Computed properties of SnI2O3S2 (P3121)

SnI2O3S2 was modelled from CF2O3S2 (P3121) by replacing C by Sn, then replacing F by I.

The geometry is from r2SCAN+D3(BJ) (VASP, 520 eV cutoff) under symmetry constraints. Single-point runs followed with the hybrid HSE06+D3(BJ) (VASP). Values from rev-vdW-DF2 (VASP) follow a separate relaxation.

Computing times, on virtual CPUs of a shared Intel Xeon server
Method | k-points | One run
r2SCAN+D3(BJ) (VASP) | 4×4×2 | not given
r2SCAN+D3(BJ) (GPAW) | 4×4×2 | 47 min on 8 CPUs
rev-vdW-DF2 (VASP) | 4×4×2 | not given
LAK (VASP) | 4×4×2 | not given
TM (VASP) | 4×4×2 | not given
HSE06+D3(BJ) (VASP) | 2×2×1 | not given
One run is the wall time to compute the 24-atom cell from scratch, at fixed geometry with those k-points, plus any analysis of its bands, orbitals and charges, which differs between methods.

A machine-learned potential finds that this structure, once disturbed, distorts and gains at least 29 meV per atom. Spin-orbit coupling is left out of the properties listed below, though the crystal holds I. The formation energy's elemental references include the I2 molecule and the S8 molecule.

data_SnI2O3S2
_symmetry_space_group_name_H-M 'P3121'
_symmetry_Int_Tables_number 152
_cell_length_a 7.084
_cell_length_b 7.084
_cell_length_c 14.205
_cell_angle_alpha 90
_cell_angle_beta 90
_cell_angle_gamma 120
loop_
_atom_site_label
_atom_site_fract_x
_atom_site_fract_y
_atom_site_fract_z
Sn1 0.3965 0 0.3333
O1 0.1876 0.1876 0
O2 0.4052 0.1725 0.1411
I1 0.0132 0.6405 0.3008
S1 0.2954 0.2901 0.1061

Property | r2SCAN+D3(BJ) | HSE06+D3(BJ) | rev-vdW-DF2
Band gap (eV) | 1.16 | 1.80 | 0.74
Formation energy (eV/atom) | −0.685 | n/a | −0.717
Volume per atom (Å³) | 25.72 | n/a | 25.57
Harmonic-mean electron mass (m_e) | 2.232 | n/a | n/a

In r2SCAN+D3(BJ) the gap is indirect; the valence edge is mainly O p and S p; the conduction edge is mainly S p, I p and Sn s. Local-orbital LDA in the program SIESTA has no result, as its relaxation didn't settle in 14 steps.